Relaxed structures: TiRh8

In TiRh8, a fraction x of the Rh atoms was replaced by Au. Every composition used one cell of 9 atoms with 8 of these sites, and the atoms and the lattice relaxed.

TiRh8 (I4/mmm), relaxed in PBEsol (Quantum ESPRESSO):
{"group": "I4/mmm", "cell": {"a": 8.051, "c": 3.792}, "sites": [["Rh", "8h", 0.165, 0.165, 0.5], ["Rh", "8i", 0, 0.332, 0], ["Ti", "2a", 0, 0, 0]]}

TiRh6Au2 (Immm), relaxed in PBEsol (Quantum ESPRESSO):
{"group": "Immm", "cell": {"a": 3.831, "b": 8.203, "c": 8.213}, "sites": [["Au", "4i", 0, 0, 0.3322], ["Rh", "4g", 0, 0.3193, 0], ["Rh", "8l", 0, 0.3374, 0.338], ["Ti", "2a", 0, 0, 0]]}

TiRh3Au5 (Imm2), relaxed in PBEsol (Quantum ESPRESSO):
{"group": "Imm2", "cell": {"a": 3.795, "b": 8.618, "c": 8.536}, "sites": [["Au", "2a", 0, 0, 0.3311], ["Au", "4d", 0, 0.3321, 0.0028], ["Au", "4d", 0, 0.3359, 0.3333], ["Rh", "2a", 0, 0, 0.6738], ["Rh", "4d", 0, 0.3427, 0.655], ["Ti", "2a", 0, 0, 0.0128]]}

TiRh2Au6 (Immm), relaxed in PBEsol (Quantum ESPRESSO):
{"group": "Immm", "cell": {"a": 4.078, "b": 8.303, "c": 8.469}, "sites": [["Au", "4i", 0, 0, 0.3377], ["Au", "8l", 0, 0.3359, 0.3349], ["Rh", "4g", 0, 0.3136, 0], ["Ti", "2a", 0, 0, 0]]}

TiAu8 (I4/mmm), relaxed in PBEsol (Quantum ESPRESSO):
{"group": "I4/mmm", "cell": {"a": 8.761, "c": 3.949}, "sites": [["Au", "8h", 0.1613, 0.1613, 0.5], ["Au", "8i", 0, 0.3296, 0], ["Ti", "2a", 0, 0, 0]]}
